Relaxed structures: K2SnBr4

Films of K2SnBr4 with (100) faces were cut to different thicknesses. Each has the bulk's composition, and bare surfaces. Indices refer to the conventional cell of the ordered crystal (C2/m). The in-plane lattice was held at the bulk's, and all atoms relaxed.

K2SnBr4 (C2/m), relaxed in PBEsol:
{"group": "C2/m", "cell": {"a": 14.268, "b": 4.29, "c": 9.043, "beta": 119.87}, "sites": [["Br", "4i", 0.0531, 0, 0.3557], ["Br", "4i", 0.1634, 0.5, 0.0724], ["K", "4i", 0.1433, 0.5, 0.6839], ["Sn", "2a", 0, 0, 0]]}

K2SnBr4 (C2/m), relaxed in r2SCAN:
{"group": "C2/m", "cell": {"a": 14.413, "b": 4.343, "c": 9.139, "beta": 120.27}, "sites": [["Br", "4i", 0.0551, 0, 0.3564], ["Br", "4i", 0.1637, 0.5, 0.0738], ["K", "4i", 0.143, 0.5, 0.6841], ["Sn", "2a", 0, 0, 0]]}

The (100) surface of K2SnBr4 (C2/m), 6.2 Å film, relaxed in HSE06:
7
Lattice="4.3612 0 0 0 9.1825 0 0 0 17.0441" pbc="T T F"
Br 0 6.233 6.548
K 0 0.191 6.96
Br 2.181 2.651 7.69
Sn 2.181 5.576 8.522
Br 2.181 8.5 9.354
K 0 1.778 10.084
Br 0 4.918 10.496

The (100) surface of K2SnBr4 (C2/m), 6.2 Å film, relaxed in PBEsol:
7
Lattice="4.2901 0 0 0 9.0424 0 0 0 17.0441" pbc="T T F"
Br 0 6.117 6.548
K 0 0.173 6.984
Br 2.145 2.605 7.709
Sn 2.145 5.49 8.522
Br 2.145 8.376 9.335
K 0 1.766 10.06
Br 0 4.864 10.496

The (100) surface of K2SnBr4 (C2/m), 6.2 Å film, relaxed in r2SCAN:
7
Lattice="4.3441 0 0 0 9.1367 0 0 0 17.0441" pbc="T T F"
Br 0 6.193 6.538
K 0 0.193 6.967
Br 2.172 2.637 7.691
Sn 2.172 5.548 8.522
Br 2.172 8.459 9.353
K 0 1.766 10.077
Br 0 4.903 10.506

The (100) surface of K2SnBr4 (C2/m), 12.4 Å film, relaxed in HSE06:
14
Lattice="4.3612 0 0 0 9.1825 0 0 0 23.2295" pbc="T T F"
Br 2.181 3.297 6.295
Br 0 6.781 6.272
K 0 1.096 7.553
Sn 2.181 5.536 7.734
Br 0 4.282 9.702
Br 2.181 9.092 9.697
K 2.181 6.173 11.549
K 0 1.371 11.681
Br 2.181 3.262 13.527
Br 0 7.635 13.533
Sn 0 2.008 15.496
K 2.181 6.448 15.677
Br 0 4.247 16.935
Br 2.181 0.763 16.958

The (100) surface of K2SnBr4 (C2/m), 12.4 Å film, relaxed in PBEsol:
14
Lattice="4.2901 0 0 0 9.0424 0 0 0 23.2295" pbc="T T F"
Br 0 6.65 6.394
Br 2.145 3.161 6.546
K 0 0.867 7.499
Sn 2.145 5.456 7.934
Br 2.145 8.786 9.665
Br 0 4.278 9.861
K 0 1.321 11.563
K 2.145 6.108 11.667
Br 2.145 3.151 13.369
Br 0 7.686 13.564
Sn 0 1.973 15.296
K 2.145 6.562 15.73
Br 0 4.268 16.683
Br 2.145 0.779 16.835

The (100) surface of K2SnBr4 (C2/m), 12.4 Å film, relaxed in r2SCAN:
14
Lattice="4.3441 0 0 0 9.1367 0 0 0 23.2295" pbc="T T F"
Br 2.172 3.349 6.344
Br 0 6.794 6.362
K 0 1.178 7.634
Sn 2.172 5.555 7.826
Br 0 4.185 9.741
Br 2.172 9.041 9.724
K 2.172 6.14 11.526
K 0 1.367 11.703
Br 2.172 3.321 13.488
Br 0 7.602 13.506
Sn 0 1.952 15.404
K 2.172 6.328 15.596
Br 2.172 0.712 16.867
Br 0 4.158 16.885

The (100) surface of K2SnBr4 (C2/m), 18.6 Å film, relaxed in HSE06:
21
Lattice="4.3612 0 0 0 9.1825 0 0 0 29.4149" pbc="T T F"
Br 0 6.306 6.378
K 0 0.273 6.989
Br 2.181 2.594 7.752
Sn 2.181 5.616 8.294
Br 2.181 8.364 9.27
K 0 1.746 10.313
Br 0 5.106 10.382
Br 2.181 2.498 12.686
K 2.181 5.97 12.831
Br 0 8.288 14.054
Sn 0 1.969 14.707
Br 0 4.831 15.361
K 2.181 7.149 16.584
Br 2.181 1.439 16.729
Br 0 8.013 19.033
K 0 2.191 19.102
Br 2.181 4.756 20.145
Sn 2.181 7.504 21.121
Br 2.181 1.343 21.662
K 0 3.664 22.426
Br 0 6.814 23.037

The (100) surface of K2SnBr4 (C2/m), 18.6 Å film, relaxed in PBEsol:
21
Lattice="4.2901 0 0 0 9.0424 0 0 0 29.4149" pbc="T T F"
Br 0 6.245 6.46
K 0 0.312 7.09
Br 2.145 2.63 7.843
Sn 2.145 5.576 8.38
Br 2.145 8.332 9.34
K 0 1.764 10.362
Br 0 5.061 10.454
Br 2.145 2.5 12.701
K 2.145 5.883 12.869
Br 0 8.144 14.069
Sn 0 1.939 14.707
Br 0 4.775 15.346
K 2.145 7.037 16.546
Br 2.145 1.377 16.714
Br 0 7.858 18.961
K 0 2.113 19.053
Br 2.145 4.588 20.074
Sn 2.145 7.343 21.035
Br 2.145 1.247 21.572
K 0 3.565 22.325
Br 0 6.674 22.955

The (100) surface of K2SnBr4 (C2/m), 18.6 Å film, relaxed in r2SCAN:
21
Lattice="4.3441 0 0 0 9.1367 0 0 0 29.4149" pbc="T T F"
Br 0 6.277 6.424
K 0 0.278 7.065
Br 2.172 2.602 7.814
Sn 2.172 5.593 8.355
Br 2.172 8.35 9.357
K 0 1.722 10.358
Br 0 5.072 10.443
Br 2.172 2.515 12.686
K 2.172 5.944 12.851
Br 0 8.243 14.023
Sn 0 1.959 14.707
Br 0 4.811 15.392
K 2.172 7.11 16.564
Br 2.172 1.402 16.728
Br 0 7.982 18.972
K 0 2.195 19.057
Br 2.172 4.704 20.058
Sn 2.172 7.461 21.06
Br 2.172 1.316 21.601
K 0 3.639 22.35
Br 0 6.777 22.99
